Crystal record: MnRh3O8 (R-3m)

MnRh3O8 was modelled from MnPt3O8 (R-3m) by replacing Pt by Rh.

Method
VASP relaxed the cell in rev-vdW-DF2, with PBE PAW potentials (O, Mn_pv, Rh_pv), a 520 eV cutoff, Gaussian smearing of 0.1 eV.

Computing times, on virtual CPUs of a shared Intel Xeon server
Method | k-points | One run
rev-vdW-DF2 (VASP) | 7×7×7 | not given
HSE06 (VASP) | 4×4×4 | not given
PBEsol+DMFT (w2dynamics) | 8×8×8 | 14 min on 8 CPUs
One run is the wall time to compute the 12-atom cell from scratch, at fixed geometry with those k-points, plus any analysis of its bands, orbitals and charges, which differs between methods. DMFT's k-points and times are for primitive cells, which can have fewer atoms, and one run covers its bands and all the iterations of its loop.

The formation energy's elemental references include antiferromagnetic fcc Mn. Optical values are for the mean permittivity over polarisations, from direct transitions, broadened by 0.1 eV or more, and lack excitons, local fields and phonons. They have a k-mesh of their own (10×10×10), which can leave them a few per cent off. Free electrons have Gaussian fillings of 0.2 eV here, and an assumed damping of 0.1 eV. In tests on known metals, the reflectance of orange or red light was typically 5 points off, but up to 30 in coloured ones such as copper and gold. Where d or f shells are partly filled, semilocal DFT can put their empty levels several eV too low, or make an insulator a metal, and the spectrum is then far off. In tests on known crystals, the index and extinction at 193 nm were typically 0.1 off, and at times 0.6. The density of states is a broadened average over interpolated bands, and can be 20% or more from the value at the Fermi level itself. The spins were started parallel, and another order may lie lower.

Properties
Property | rev-vdW-DF2
Formation energy (eV/atom) | −1.021
Spin moment per atom (μB) | 0.16
Volume per atom (Å³) | 11.39
Reflectance at 589 nm (%) | 22.3
Refractive index at 589 nm | 2.53
Extinction coefficient at 193 nm | 1.91
Density of states within 0.4 eV of E_F (states/eV per atom) | 0.73

It has no band gap in rev-vdW-DF2, and the states at the Fermi level are mainly Rh d and O p. Dynamical mean-field theory (PBEsol+DMFT in w2dynamics; U = 6.8 eV and J = 0.76 eV on Mn d; U = 4.5 eV and J = 0.67 eV on Rh d; a static U of 8 eV on O p) describes the paramagnet at 600 K. Such results depend on U and J, and some true Mott insulators stay metals. The paramagnet is a metal whose carriers scatter off the localised d electrons of Mn, so no mass enhancement is given. It has unscreened d moments of up to 3.0 μB.

Structure
The crystal is trigonal (R-3m). Its primitive cell in fractional coordinates:
a, b, c = 5.561, 5.561, 5.561 Å; α, β, γ = 65.72°, 65.72°, 65.72°
O 0.2612 0.2612 0.2612
O 0.7388 0.7388 0.7388
O 0.2332 0.7504 0.2332
O 0.7668 0.2496 0.7668
O 0.2332 0.2332 0.7504
O 0.7668 0.7668 0.2496
O 0.7504 0.2332 0.2332
O 0.2496 0.7668 0.7668
Mn 0 0 0
Rh 0.5 0.5 0
Rh 0 0.5 0.5
Rh 0.5 0 0.5